Relaxed structures: Pt3Ni5Ge2Si2

The amount of Zn in Pt3Ni5Ge2Si2 was varied, by putting it in place of one Pt atom (next to 3 Ge, 3 Ni, 3 Pt and 1 Si) in cells of 36 and 24 atoms. In each cell the atoms and the lattice relaxed.

Pt3Ni5Ge2Si2 (P3m1), relaxed in rSCAN (VASP):
{"group": "P3m1", "cell": {"a": 3.919, "c": 11.849}, "sites": [["Ge", "1b", "1/3", "2/3", 0.0994], ["Ge", "1b", "1/3", "2/3", 0.5708], ["Ni", "1a", 0, 0, 0.1378], ["Ni", "1b", "1/3", "2/3", 0.3764], ["Ni", "1b", "1/3", "2/3", 0.9055], ["Ni", "1c", "2/3", "1/3", 0.0204], ["Ni", "1c", "2/3", "1/3", 0.4865], ["Pt", "1a", 0, 0, 0.6491], ["Pt", "1c", "2/3", "1/3", 0.2569], ["Pt", "1c", "2/3", "1/3", 0.7901], ["Si", "1a", 0, 0, 0.3419], ["Si", "1a", 0, 0, 0.8653]]}

Zn substituting for Pt (next to 3 Ge, 3 Ni, 3 Pt and 1 Si) in Pt3Ni5Ge2Si2 (P3m1), 11.1% Zn, relaxed in PBEsol (VASP):
{"group": "P31m", "cell": {"a": 6.774, "c": 11.857}, "sites": [["Ge", "3c", 0, 0.3332, 0.1005], ["Ge", "3c", 0, 0.393, 0.5586], ["Ni", "1a", 0, 0, 0.1344], ["Ni", "2b", "1/3", "2/3", 0.1314], ["Ni", "3c", 0, 0.3415, 0.9052], ["Ni", "3c", 0, 0.3423, 0.3688], ["Ni", "3c", 0, 0.6701, 0.0173], ["Ni", "3c", 0, 0.757, 0.4987], ["Pt", "2b", "1/3", "2/3", 0.6597], ["Pt", "3c", 0, 0.6704, 0.2537], ["Pt", "3c", 0, 0.6846, 0.7905], ["Si", "1a", 0, 0, 0.3488], ["Si", "1a", 0, 0, 0.8974], ["Si", "2b", "1/3", "2/3", 0.3311], ["Si", "2b", "1/3", "2/3", 0.8676], ["Zn", "1a", 0, 0, 0.6602]]}

Zn substituting for Pt (next to 3 Ge, 3 Ni, 3 Pt and 1 Si) in Pt3Ni5Ge2Si2 (P3m1), 11.1% Zn, relaxed in rSCAN (VASP):
{"group": "P31m", "cell": {"a": 6.71, "c": 12.35}, "sites": [["Ge", "3c", 0, 0.3354, 0.0947], ["Ge", "3c", 0, 0.4013, 0.5548], ["Ni", "1a", 0, 0, 0.1352], ["Ni", "2b", "1/3", "2/3", 0.1375], ["Ni", "3c", 0, 0.3443, 0.9069], ["Ni", "3c", 0, 0.3454, 0.3731], ["Ni", "3c", 0, 0.6725, 0.0175], ["Ni", "3c", 0, 0.7637, 0.5009], ["Pt", "2b", "1/3", "2/3", 0.6594], ["Pt", "3c", 0, 0.6758, 0.2562], ["Pt", "3c", 0, 0.6881, 0.7923], ["Si", "1a", 0, 0, 0.3516], ["Si", "1a", 0, 0, 0.8985], ["Si", "2b", "1/3", "2/3", 0.3266], ["Si", "2b", "1/3", "2/3", 0.8588], ["Zn", "1a", 0, 0, 0.6609]]}

Zn substituting for Pt (next to 3 Ge, 3 Ni, 3 Pt and 1 Si) in Pt3Ni5Ge2Si2 (P3m1), 16.7% Zn, relaxed in PBEsol (VASP):
24
Lattice="3.9409 0 0 -1.9704 3.4129 0 0 0 22.7396" pbc="T T T"
Ni 0 2.275 0.228
Ge 0 0 1.2
Ni 1.97 1.138 1.624
Pt 0 2.275 3.025
Si 1.97 1.138 4.013
Ni 0 0 4.367
Ni 0 2.275 5.858
Ge 0 0 6.621
Zn 1.97 1.138 7.552
Pt 0 2.275 8.699
Ni 0 0 10.115
Si 1.97 1.138 10.223
Ni 0 2.275 11.356
Ge 0 0 12.516
Ni 1.97 1.138 12.688
Pt 0 2.275 14.144
Si 1.97 1.138 15.255
Ni 0 0 15.516
Ni 0 2.275 16.842
Ge 0 0 17.827
Pt 1.97 1.138 18.679
Pt 0 2.275 20.295
Si 1.97 1.138 21.231
Ni 0 0 21.631

Zn substituting for Pt (next to 3 Ge, 3 Ni, 3 Pt and 1 Si) in Pt3Ni5Ge2Si2 (P3m1), 16.7% Zn, relaxed in rSCAN (VASP):
24
Lattice="3.9268 0 0 -1.9634 3.4007 0 0 0 23.3569" pbc="T T T"
Ni 0 2.267 0.237
Ge 0 0 1.165
Ni 1.963 1.134 1.704
Pt 0 2.267 3.138
Si 1.963 1.134 4.069
Ni 0 0 4.526
Ni 0 2.267 6.103
Ge 0 0 6.773
Zn 1.963 1.134 7.785
Pt 0 2.267 8.998
Ni 0 0 10.435
Si 1.963 1.134 10.477
Ni 0 2.267 11.69
Ge 0 0 12.809
Ni 1.963 1.134 13.049
Pt 0 2.267 14.542
Si 1.963 1.134 15.583
Ni 0 0 15.963
Ni 0 2.267 17.3
Ge 0 0 18.268
Pt 1.963 1.134 19.184
Pt 0 2.267 20.852
Si 1.963 1.134 21.731
Ni 0 0 22.222
